Relaxed structures: Al3As2Sb

In Al3As2Sb, every Al atom was replaced by Ga or In. Each began in the structure of Al3As2Sb, and the atoms and the lattice relaxed within its symmetry.

Al3As2Sb (I-4m2), relaxed in PW91 (GPAW):
{"group": "I-4m2", "cell": {"a": 4.166, "c": 17.651}, "sites": [["Al", "2a", 0, 0, 0], ["Al", "4e", 0, 0, 0.3418], ["As", "4f", 0, 0.5, 0.5789], ["Sb", "2c", 0, 0.5, 0.25]]}

Ga3As2Sb (I-4m2), relaxed in PW91 (GPAW):
{"group": "I-4m2", "cell": {"a": 4.184, "c": 17.703}, "sites": [["As", "4f", 0, 0.5, 0.5795], ["Ga", "2a", 0, 0, 0], ["Ga", "4e", 0, 0, 0.3408], ["Sb", "2c", 0, 0.5, 0.25]]}

In3As2Sb (I-4m2), relaxed in PW91 (GPAW):
{"group": "I-4m2", "cell": {"a": 4.471, "c": 18.881}, "sites": [["As", "4f", 0, 0.5, 0.5795], ["In", "2a", 0, 0, 0], ["In", "4e", 0, 0, 0.3408], ["Sb", "2c", 0, 0.5, 0.25]]}

Ga3As2Sb (I-4m2), held on the lattice of Al3As2Sb, relaxed in PW91 (GPAW):
{"group": "I-4m2", "cell": {"a": 4.166, "c": 17.658}, "sites": [["As", "4f", 0, 0.5, 0.5795], ["Ga", "2a", 0, 0, 0], ["Ga", "4e", 0, 0, 0.3408], ["Sb", "2c", 0, 0.5, 0.25]]}
